Crystal record: Ag2MnCr2S6 (C2/m)

The starting structure is a calculated one from the Alexandria database (agm004585651).

HSE06: hybrid DFT (our DFT code), gave the structure
r2SCAN: meta-GGA DFT (our DFT code), relaxed for itself

Computing times, on virtual CPUs of a shared AMD EPYC server
Method | k-points | One run
HSE06 (our DFT code) | 5×5×4 | 70 s on 8 CPUs
HSE06 (VASP) | 3×3×2 | not given
r2SCAN (our DFT code) | 5×5×4 | 2.4 min on 1 CPU
PBEsol+DMFT (w2dynamics) | 6×6×4 | not given
One run is the wall time to compute the 11-atom cell from scratch, at fixed geometry with those k-points, plus any analysis of its bands, orbitals and charges, which differs between methods. Semilocal runs correct the energies, forces and stresses of HSE06 (VASP) for a coarse k-mesh, and a single run's time leaves them out. DMFT's k-points and times are for primitive cells, which can have fewer atoms, and one run covers its bands and all the iterations of its loop.

The formation energy's elemental references include antiferromagnetic fcc Mn and the S8 molecule. Bulk Ag2MnCr2S6 was computed with parallel spins. At its relaxed geometry under PBEsol, the lower of two antiparallel starts ends within 15 meV per magnetic atom, so the true order is left open.

The crystal is monoclinic (C2/m). Its primitive cell in JSON:
{"lattice_angstrom": [[3.0322, -5.2378, 0.0364], [3.0322, 5.2378, 0.0364], [-1.5342, 0.0, 7.216]], "species": ["S", "S", "S", "S", "S", "S", "Cr", "Cr", "Mn", "Ag", "Ag"], "fractional": [[0.3684, 0.3684, 0.6787], [0.6316, 0.6316, 0.3213], [0.957, 0.2873, 0.3256], [0.043, 0.7127, 0.6744], [0.7127, 0.043, 0.6744], [0.2873, 0.957, 0.3256], [0.6614, 0.3386, 0.5], [0.3386, 0.6614, 0.5], [0.0, 0.0, 0.5], [0.8438, 0.1562, 0.0], [0.1562, 0.8438, 0.0]]}

Method | Band gap (eV) | Formation energy (eV/atom) | Spin moment per atom (μB) | Volume per atom (Å³)
HSE06 | 0.77 | −0.697 | 0.82 | 20.89
r2SCAN | 0.53 | −0.756 | 0.82 | 20.52

In HSE06 the valence edge is mainly S p. HLE16 in the program VASP disagrees on the band gap, giving 0.00 eV. LDA+U in the program VASP disagrees on the band gap, giving 0.00 eV. r2SCAN+rVV10 in our DFT code has no result, as its relaxation didn't settle in 14 steps. Dynamical mean-field theory (PBEsol+DMFT in w2dynamics; U = 4.5 eV and J = 0.7 eV on Cr d; U = 6 eV and J = 0.76 eV on Mn d; a static U of 3 eV on S p) describes the paramagnet at 600 K. Such results depend on U and J, and a gap is typically 0.6 eV off. The paramagnet is an insulator, whose states are 41% Cr and Mn d just below the gap and 56% just above. It has a gap of about 1.1 eV and unscreened d moments of up to 3.3 μB.

At 0 K, PBEsol in our DFT code finds no imaginary vibration at the zone centre.